Pb3SnSSe3 (Cm)

The starting structure is that of PbSe (Fm-3m), with 1/4 of the Se replaced by S and 1/4 of the Pb replaced by Sn in one ordered arrangement.

How was it computed?
VASP relaxed the cell in PBEsol, with PBE PAW potentials (S, Se, Sn_d, Pb_d), a 500 eV cutoff, Gaussian smearing of 0.1 eV. That geometry also served for TM (VASP). A copy was also relaxed with the machine-learned potential MACE-MPA-0 and r2SCAN (VASP).

Computing times, on virtual CPUs of a shared Intel Xeon server
Method | k-points | One run
PBEsol (VASP) | 9×9×5 | 3.5 min on 6 CPUs
r2SCAN (VASP) | 9×9×5 | 3.6 min on 16 CPUs
TM (VASP) | 9×9×5 | 5.5 min on 8 CPUs
MACE-MPA-0 | n/a | under 1 s on 1 CPU
One run is the wall time to compute the 8-atom cell from scratch, at fixed geometry with those k-points, plus any analysis of its bands, orbitals and charges, which differs between methods.

Spin-orbit coupling is left out of the properties listed below, though the crystal holds Pb. The formation energy's elemental references include the S8 molecule. TM is Tao and Mo's meta-GGA, which comes from an expansion of the density matrix. TM typically makes a semiconductor's gap 1.0 eV too narrow.

Where are the atoms?
Monoclinic, Cm (No. 8), with a = 14.105 Å, b = 4.252 Å, c = 7.368 Å, β = 100.0°
S 2a (0.3736, 0, 0.119)
Se 2a (0.8717, 0, 0.630), 2a (0.6244, 0, 0.871), 2a (0.1294, 0, 0.382)
Sn 2a (0.2511, 0, 0.757)
Pb 2a (0.9981, 0, 0.005), 2a (0.4973, 0, 0.493), 2a (0.7543, 0, 0.244)

Sn has 1 S at 2.92 and 5 Se at 2.97 to 2.99 Å.

What is known of its stability?
At 0 K, MACE-MPA-0 finds no imaginary vibration in a supercell of 64 atoms.

What does the calculation predict?
Band gap (eV): r2SCAN gives 0.36, TM gives 0.00
Formation energy (eV/atom): PBEsol gives −0.514, MACE-MPA-0 gives −0.531
Volume per atom (Å³): PBEsol gives 27.19, MACE-MPA-0 gives 28.88, r2SCAN gives 28.24
Bulk modulus (GPa): MACE-MPA-0 gives 44